Relaxed structures: NbAlC

One point defect at a time was put into NbAlC: C vacancy; Al vacancy; Nb vacancy. The perfect cell has 48 atoms. Its lattice was held, and the atoms relaxed.

NbAlC (P4/nmm), relaxed in PBEsol:
{"group": "P4/nmm", "origin": 2, "cell": {"a": 3.131, "c": 8.006}, "sites": [["Al", "2c", 0.25, 0.25, 0.3955], ["C", "2c", 0.25, 0.25, 0.1425], ["Nb", "2c", 0.25, 0.25, 0.8731]]}

NbAlC (P4/nmm), relaxed in r2SCAN+D3(BJ)-ATM:
{"group": "P4/nmm", "origin": 2, "cell": {"a": 3.165, "c": 7.753}, "sites": [["Al", "2c", 0.25, 0.25, 0.5977], ["C", "2c", 0.25, 0.25, 0.8547], ["Nb", "2c", 0.25, 0.25, 0.1319]]}

A neutral C vacancy in NbAlC (P4/nmm), 48-atom cell, relaxed in r2SCAN:
{"group": "I4mm", "cell": {"a": 8.967, "c": 15.603}, "sites": [["Al", "2a", 0, 0, 0.3182], ["Al", "2a", 0, 0, 0.8312], ["Al", "4b", 0, 0.5, 0.3271], ["Al", "8c", 0.2479, 0.2479, 0.3248], ["Al", "8d", 0, 0.249, 0.4241], ["Al", "8d", 0, 0.2548, 0.9257], ["C", "2a", 0, 0, 0.6984], ["C", "4b", 0, 0.5, 0.1966], ["C", "8c", 0.2485, 0.2485, 0.1966], ["C", "8d", 0, 0.2487, 0.5524], ["C", "8d", 0, 0.2492, 0.0571], ["Nb", "2a", 0, 0, 0.0308], ["Nb", "2a", 0, 0, 0.5575], ["Nb", "4b", 0, 0.5, 0.0557], ["Nb", "8c", 0.2438, 0.2438, 0.0609], ["Nb", "8d", 0, 0.2436, 0.6901], ["Nb", "8d", 0, 0.2623, 0.1956]]}

A neutral C vacancy in NbAlC (P4/nmm), 48-atom cell, relaxed in PBEsol:
{"group": "I4mm", "cell": {"a": 8.855, "c": 16.012}, "sites": [["Al", "2a", 0, 0, 0.3156], ["Al", "2a", 0, 0, 0.8201], ["Al", "4b", 0, 0.5, 0.3239], ["Al", "8c", 0.249, 0.249, 0.3224], ["Al", "8d", 0, 0.2452, 0.9291], ["Al", "8d", 0, 0.249, 0.4267], ["C", "2a", 0, 0, 0.6922], ["C", "4b", 0, 0.5, 0.1932], ["C", "8c", 0.2487, 0.2487, 0.1955], ["C", "8d", 0, 0.2489, 0.5533], ["C", "8d", 0, 0.2515, 0.0573], ["Nb", "2a", 0, 0, 0.0574], ["Nb", "2a", 0, 0, 0.5588], ["Nb", "4b", 0, 0.5, 0.0589], ["Nb", "8c", 0.2456, 0.2456, 0.0627], ["Nb", "8d", 0, 0.2473, 0.6876], ["Nb", "8d", 0, 0.2576, 0.1924]]}

A neutral C vacancy in NbAlC (P4/nmm), 48-atom cell, relaxed in r2SCAN+D3(BJ)-ATM:
{"group": "I4mm", "cell": {"a": 8.953, "c": 15.506}, "sites": [["Al", "2a", 0, 0, 0.3179], ["Al", "2a", 0, 0, 0.8317], ["Al", "4b", 0, 0.5, 0.3278], ["Al", "8c", 0.2481, 0.2481, 0.3253], ["Al", "8d", 0, 0.2484, 0.4235], ["Al", "8d", 0, 0.2545, 0.9252], ["C", "2a", 0, 0, 0.6989], ["C", "4b", 0, 0.5, 0.1969], ["C", "8c", 0.2485, 0.2485, 0.1968], ["C", "8d", 0, 0.2488, 0.5522], ["C", "8d", 0, 0.249, 0.057], ["Nb", "2a", 0, 0, 0.0305], ["Nb", "2a", 0, 0, 0.5571], ["Nb", "4b", 0, 0.5, 0.0551], ["Nb", "8c", 0.244, 0.244, 0.0604], ["Nb", "8d", 0, 0.2437, 0.6906], ["Nb", "8d", 0, 0.2622, 0.196]]}

A neutral Al vacancy in NbAlC (P4/nmm), 48-atom cell, relaxed in r2SCAN:
{"group": "I4mm", "cell": {"a": 8.967, "c": 15.603}, "sites": [["Al", "2a", 0, 0, 0.8259], ["Al", "4b", 0, 0.5, 0.3277], ["Al", "8c", 0.2466, 0.2466, 0.8261], ["Al", "8d", 0, 0.2326, 0.421], ["Al", "8d", 0, 0.2467, 0.9258], ["C", "2a", 0, 0, 0.1986], ["C", "2a", 0, 0, 0.6994], ["C", "4b", 0, 0.5, 0.1985], ["C", "8c", 0.2499, 0.2499, 0.6978], ["C", "8d", 0, 0.2499, 0.0537], ["C", "8d", 0, 0.2514, 0.5513], ["Nb", "2a", 0, 0, 0.0528], ["Nb", "2a", 0, 0, 0.5602], ["Nb", "4b", 0, 0.5, 0.0591], ["Nb", "8c", 0.2459, 0.2459, 0.5601], ["Nb", "8d", 0, 0.241, 0.1903], ["Nb", "8d", 0, 0.2537, 0.691]]}

A neutral Al vacancy in NbAlC (P4/nmm), 48-atom cell, relaxed in PBEsol:
{"group": "I4mm", "cell": {"a": 8.855, "c": 16.012}, "sites": [["Al", "2a", 0, 0, 0.8216], ["Al", "4b", 0, 0.5, 0.3241], ["Al", "8c", 0.2468, 0.2468, 0.8233], ["Al", "8d", 0, 0.2366, 0.4245], ["Al", "8d", 0, 0.2467, 0.9286], ["C", "2a", 0, 0, 0.1967], ["C", "2a", 0, 0, 0.6964], ["C", "4b", 0, 0.5, 0.1965], ["C", "8c", 0.2498, 0.2498, 0.6962], ["C", "8d", 0, 0.25, 0.0554], ["C", "8d", 0, 0.2505, 0.5531], ["Nb", "2a", 0, 0, 0.0577], ["Nb", "2a", 0, 0, 0.5612], ["Nb", "4b", 0, 0.5, 0.0609], ["Nb", "8c", 0.2483, 0.2483, 0.5616], ["Nb", "8d", 0, 0.2446, 0.189], ["Nb", "8d", 0, 0.2519, 0.6884]]}

A neutral Al vacancy in NbAlC (P4/nmm), 48-atom cell, relaxed in r2SCAN+D3(BJ)-ATM:
{"group": "I4mm", "cell": {"a": 8.953, "c": 15.506}, "sites": [["Al", "2a", 0, 0, 0.827], ["Al", "4b", 0, 0.5, 0.3282], ["Al", "8c", 0.2466, 0.2466, 0.8265], ["Al", "8d", 0, 0.2319, 0.4203], ["Al", "8d", 0, 0.2471, 0.9253], ["C", "2a", 0, 0, 0.1997], ["C", "2a", 0, 0, 0.6999], ["C", "4b", 0, 0.5, 0.1986], ["C", "8c", 0.2498, 0.2498, 0.6979], ["C", "8d", 0, 0.2499, 0.0536], ["C", "8d", 0, 0.2515, 0.5509], ["Nb", "2a", 0, 0, 0.0525], ["Nb", "2a", 0, 0, 0.5597], ["Nb", "4b", 0, 0.5, 0.0586], ["Nb", "8c", 0.2458, 0.2458, 0.5596], ["Nb", "8d", 0, 0.2409, 0.191], ["Nb", "8d", 0, 0.2537, 0.6915]]}

A neutral Nb vacancy in NbAlC (P4/nmm), 48-atom cell, relaxed in r2SCAN:
{"group": "I4mm", "cell": {"a": 8.967, "c": 15.603}, "sites": [["Al", "2a", 0, 0, 0.1793], ["Al", "2a", 0, 0, 0.664], ["Al", "4b", 0, 0.5, 0.1751], ["Al", "8c", 0.247, 0.247, 0.175], ["Al", "8d", 0, 0.2399, 0.0709], ["Al", "8d", 0, 0.2559, 0.576], ["C", "2a", 0, 0, 0.3074], ["C", "2a", 0, 0, 0.7924], ["C", "4b", 0, 0.5, 0.3047], ["C", "8c", 0.2492, 0.2492, 0.8045], ["C", "8d", 0, 0.2492, 0.9437], ["C", "8d", 0, 0.2506, 0.4474], ["Nb", "2a", 0, 0, 0.4429], ["Nb", "4b", 0, 0.5, 0.4433], ["Nb", "8c", 0.247, 0.247, 0.9425], ["Nb", "8d", 0, 0.2427, 0.8122], ["Nb", "8d", 0, 0.2526, 0.31]]}

A neutral Nb vacancy in NbAlC (P4/nmm), 48-atom cell, relaxed in PBEsol:
{"group": "I4mm", "cell": {"a": 8.855, "c": 16.012}, "sites": [["Al", "2a", 0, 0, 0.1813], ["Al", "2a", 0, 0, 0.6661], ["Al", "4b", 0, 0.5, 0.179], ["Al", "8c", 0.2461, 0.2461, 0.1782], ["Al", "8d", 0, 0.2396, 0.0673], ["Al", "8d", 0, 0.2575, 0.5734], ["C", "2a", 0, 0, 0.3088], ["C", "2a", 0, 0, 0.7928], ["C", "4b", 0, 0.5, 0.3066], ["C", "8c", 0.2495, 0.2495, 0.8061], ["C", "8d", 0, 0.2475, 0.9419], ["C", "8d", 0, 0.2505, 0.4461], ["Nb", "2a", 0, 0, 0.4411], ["Nb", "4b", 0, 0.5, 0.4408], ["Nb", "8c", 0.2478, 0.2478, 0.9405], ["Nb", "8d", 0, 0.2437, 0.8136], ["Nb", "8d", 0, 0.2519, 0.3123]]}

A neutral Nb vacancy in NbAlC (P4/nmm), 48-atom cell, relaxed in r2SCAN+D3(BJ)-ATM:
{"group": "I4mm", "cell": {"a": 8.953, "c": 15.506}, "sites": [["Al", "2a", 0, 0, 0.1788], ["Al", "2a", 0, 0, 0.6638], ["Al", "4b", 0, 0.5, 0.1744], ["Al", "8c", 0.2473, 0.2473, 0.1744], ["Al", "8d", 0, 0.2399, 0.0716], ["Al", "8d", 0, 0.2555, 0.5764], ["C", "2a", 0, 0, 0.3071], ["C", "2a", 0, 0, 0.7926], ["C", "4b", 0, 0.5, 0.3045], ["C", "8c", 0.2492, 0.2492, 0.8043], ["C", "8d", 0, 0.249, 0.9439], ["C", "8d", 0, 0.2507, 0.4474], ["Nb", "2a", 0, 0, 0.4437], ["Nb", "4b", 0, 0.5, 0.4441], ["Nb", "8c", 0.2467, 0.2467, 0.943], ["Nb", "8d", 0, 0.2429, 0.8117], ["Nb", "8d", 0, 0.2524, 0.3095]]}
